Tetragonal Sc2OsPd from first principles

Sc2OsPd was built from Sc2RuNi (P4/mmm) by replacing Ru by Os, then replacing Ni by Pd.

Structure relaxed by r2SCAN in our DFT code. Also run on that structure: RPA@r2SCAN (VASP). Relaxed separately: the hybrid HSE06 (our DFT code) and PBEsol (our DFT code).

Computing times, on virtual CPUs of a shared AMD EPYC server
Method | k-points | One run
r2SCAN (our DFT code) | 13×13×7 | 30 s on 1 CPU
PBEsol (our DFT code) | 13×13×7 | 20 s on 1 CPU
r2SCAN (our DFT code, second run) | 13×13×7 | 19 s on 1 CPU
OFR2 (VASP) | 13×13×7 | not given
HSEsol (our DFT code) | 11×11×6 | 39 s on 4 CPUs
HSE06 (our DFT code) | 11×11×6 | 30 s on 6 CPUs
RPA@r2SCAN (VASP) | n/a | not given
PBEsol+DMFT (w2dynamics) | 16×16×8 | not given
One run is the wall time to compute the 4-atom cell from scratch, at fixed geometry with those k-points, plus any analysis of its bands, orbitals and charges, which differs between methods. The RPA's time for a cell covers about twenty starts of its program, on the primitive cell and several k-meshes, which count as one run. DMFT's k-points and times are for primitive cells, which can have fewer atoms, and one run covers its bands and all the iterations of its loop.

The RPA's numerical error is about 5 meV per atom in a crystal with a clear gap and 15 in one without, or at times three times that, so it doesn't resolve smaller differences. HSE06 tends to make a metal's bands too wide and its moments too large, so a GGA is often nearer to measurement. The density of states is a broadened average over interpolated bands, and can be 20% or more from the value at the Fermi level itself.

The crystal is tetragonal (P4/mmm). Its primitive cell in fractional coordinates:
a, b, c = 3.26, 3.26, 6.426 Å; α, β, γ = 90°, 90°, 90°
Sc 0 0 0.2625
Sc 0 0 0.7375
Pd 0.5 0.5 0
Os 0.5 0.5 0.5

Formation energy (eV/atom): r2SCAN gives −0.789, HSE06 gives −0.885, PBEsol gives −0.714, RPA@r2SCAN gives −0.732
Volume per atom (Å³): r2SCAN gives 17.07, HSE06 gives 17.11, PBEsol gives 16.64
Bulk modulus (GPa): r2SCAN gives 144, HSE06 gives 141, PBEsol gives 149
Density of states at E_F (states/eV per atom): r2SCAN gives 0.28, HSE06 gives 0.22, PBEsol gives 0.31
Shear modulus (GPa): r2SCAN gives 66, HSE06 gives 71, PBEsol gives 67
Debye temperature from elasticity (K): r2SCAN gives 341, HSE06 gives 354, PBEsol gives 342
Highest phonon at Γ (cm⁻¹): HSE06 gives 344, PBEsol gives 334

It has no band gap in r2SCAN. It has none in HSEsol or HSE06 either. Dynamical mean-field theory (PBEsol+DMFT in w2dynamics; U = 5.1 eV and J = 0.7 eV on Pd d) describes the paramagnet at 600 K. Such results depend on U and J. The paramagnet is a Fermi liquid. It has a mass enhancement of 1.0 and no large unscreened d moment.

At 0 K, PBEsol finds no imaginary vibration at the zone centre.